Relaxed structures: GeO2

Films of GeO2 with (001) faces were cut to different thicknesses. Each has the bulk's composition, and bare surfaces. The in-plane lattice was held at the bulk's, and all atoms relaxed.

The (001) surface of GeO2 (P42/mnm), 4.3 Å film, relaxed in PBEsol (GPAW):
9
Lattice="4.4353 0 0 0 4.4353 0 0 0 15.8869" pbc="T T F"
O 3.464 0.971 6.334
O 0.971 3.464 6.334
Ge 2.218 2.218 6.603
Ge 0 0 7.943
O 1.296 1.296 7.943
O 3.139 3.139 7.943
Ge 2.218 2.218 9.284
O 3.464 0.971 9.553
O 0.971 3.464 9.553

The (001) surface of GeO2 (P42/mnm), 7.2 Å film, relaxed in PBEsol (GPAW):
15
Lattice="4.4353 0 0 0 4.4353 0 0 0 18.7739" pbc="T T F"
O 3.473 0.962 6.325
O 0.962 3.473 6.325
Ge 2.218 2.218 6.661
Ge 0 0 7.825
O 1.323 1.323 7.972
O 3.112 3.112 7.972
O 3.572 0.863 9.387
Ge 2.218 2.218 9.387
O 0.863 3.572 9.387
O 1.323 1.323 10.802
O 3.112 3.112 10.802
Ge 0 0 10.948
Ge 2.218 2.218 12.112
O 3.473 0.962 12.449
O 0.962 3.473 12.449

The (001) surface of GeO2 (P42/mnm), 8.7 Å film, relaxed in PBEsol (GPAW):
18
Lattice="4.4353 0 0 0 4.4353 0 0 0 20.2174" pbc="T T F"
O 3.466 0.97 6.314
O 0.97 3.466 6.314
Ge 2.218 2.218 6.733
Ge 0 0 7.72
O 1.318 1.318 8.012
O 3.117 3.117 8.012
O 3.563 0.872 9.315
O 0.872 3.563 9.315
Ge 2.218 2.218 9.52
Ge 0 0 10.697
O 1.346 1.346 10.903
O 3.09 3.09 10.903
O 3.536 0.9 12.205
O 0.9 3.536 12.205
Ge 2.218 2.218 12.497
Ge 0 0 13.484
O 1.248 1.248 13.903
O 3.187 3.187 13.903
